Crystal record: BSbO4 (P6422)

BSbO4 was modelled from FePO4 (P3121) by replacing Fe by B, then replacing P by Sb, then relaxing it anew from a structure of space group P6422.

PBE: plane-wave DFT (VASP), gave the structure
HSEsol: hybrid DFT (VASP), at the PBE geometry
MACE-MPA-0: machine-learned potential, relaxed for itself
revTPSS: meta-GGA DFT (VASP), relaxed for itself

Computing times, on virtual CPUs of a shared server
Method | k-points | One run
PBE (VASP) | 5×5×2 | 2.2 min on 1 CPU
revTPSS (VASP) | 5×5×2 | 3.3 min on 2 CPUs
HSEsol (VASP) | 3×3×1 | 2.8 min on 2 CPUs
MACE-MPA-0 | n/a | under 1 s on 1 CPU
One run is the wall time to compute the 18-atom cell from scratch, at fixed geometry with those k-points, plus any analysis of its bands, orbitals and charges, which differs between methods.

A machine-learned potential finds that this structure, once disturbed, distorts and gains at least 112 meV per atom.

Property | Method and value
Band gap (eV) | PBE gives 1.99, HSEsol gives 3.70, revTPSS gives 2.24
Formation energy (eV/atom) | PBE gives −1.483, MACE-MPA-0 gives −1.650, revTPSS gives −1.453
Volume per atom (Å³) | PBE gives 14.91, MACE-MPA-0 gives 14.87, revTPSS gives 14.83
Harmonic-mean electron mass (m_e) | PBE gives 0.407, revTPSS gives 0.406
Mean electronic permittivity | PBE gives 3.51
Highest TO phonon at Γ (cm⁻¹) | PBE gives 1035, MACE-MPA-0 gives 975

In PBE the gap is indirect; the valence edge is mainly O p; the conduction edge is mainly O p and Sb s.

At 0 K, PBE finds it unstable, with imaginary vibration at the zone centre (down to 144i cm⁻¹). In PBE another structure, of space group P3121, lies 118 meV/atom lower.

data_BSbO4
_symmetry_space_group_name_H-M 'P6422'
_symmetry_Int_Tables_number 181
_cell_length_a 5.172
_cell_length_b 5.172
_cell_length_c 11.582
_cell_angle_alpha 90
_cell_angle_beta 90
_cell_angle_gamma 120
loop_
_atom_site_label
_atom_site_fract_x
_atom_site_fract_y
_atom_site_fract_z
O1 0.3979 0.2287 0.0954
Sb1 0.5 0 0
B1 0.5 0 0.5

B has 4 O at 1.48 Å; Sb has 4 O at 1.88 Å.